Relaxed structures: Y6In2O

In Y6In2O, every Y atom was replaced by Sc or Lu. Each began in the structure of Y6In2O, and the atoms and the lattice relaxed within its symmetry.

Y6In2O (Fm-3m), relaxed in vdW-DF2 (VASP):
{"group": "Fm-3m", "cell": {"a": 9.868}, "sites": [["In", "8c", 0.25, 0.25, 0.25], ["O", "4a", 0, 0, 0], ["Y", "24e", 0, 0, 0.2478]]}

Y6In2O (Fm-3m), relaxed in LDA (GPAW):
{"group": "Fm-3m", "cell": {"a": 9.44}, "sites": [["In", "8c", 0.25, 0.25, 0.25], ["O", "4a", 0, 0, 0], ["Y", "24e", 0, 0, 0.2466]]}

Sc6In2O (Fm-3m), relaxed in vdW-DF2 (VASP):
{"group": "Fm-3m", "cell": {"a": 9.122}, "sites": [["In", "8c", 0.25, 0.25, 0.25], ["O", "4a", 0, 0, 0], ["Sc", "24e", 0, 0, 0.2487]]}

Lu6In2O (Fm-3m), relaxed in vdW-DF2 (VASP):
{"group": "Fm-3m", "cell": {"a": 9.637}, "sites": [["In", "8c", 0.25, 0.25, 0.25], ["Lu", "24e", 0, 0, 0.2508], ["O", "4a", 0, 0, 0]]}

Lu6In2O (Fm-3m), relaxed in LDA (GPAW):
{"group": "Fm-3m", "cell": {"a": 9.164}, "sites": [["In", "8c", 0.25, 0.25, 0.25], ["Lu", "24e", 0, 0, 0.2496], ["O", "4a", 0, 0, 0]]}

Lu6In2O (Fm-3m), held on the lattice of Y6In2O, relaxed in r2SCAN (VASP):
{"group": "Fm-3m", "cell": {"a": 9.688}, "sites": [["In", "8c", 0.25, 0.25, 0.25], ["Lu", "24e", 0, 0, 0.2482], ["O", "4a", 0, 0, 0]]}

Lu6In2O (Fm-3m), held on the lattice of Y6In2O, relaxed in PBEsol (VASP):
{"group": "Fm-3m", "cell": {"a": 9.559}, "sites": [["In", "8c", 0.25, 0.25, 0.25], ["Lu", "24e", 0, 0, 0.2483], ["O", "4a", 0, 0, 0]]}

Lu6In2O (Fm-3m), held on the lattice of Y6In2O, relaxed in vdW-DF2 (VASP):
{"group": "Fm-3m", "cell": {"a": 9.869}, "sites": [["In", "8c", 0.25, 0.25, 0.25], ["Lu", "24e", 0, 0, 0.25], ["O", "4a", 0, 0, 0]]}

Lu6In2O (Fm-3m), held on the lattice of Y6In2O, relaxed in LDA (GPAW):
{"group": "Fm-3m", "cell": {"a": 9.44}, "sites": [["In", "8c", 0.25, 0.25, 0.25], ["Lu", "24e", 0, 0, 0.2482], ["O", "4a", 0, 0, 0]]}
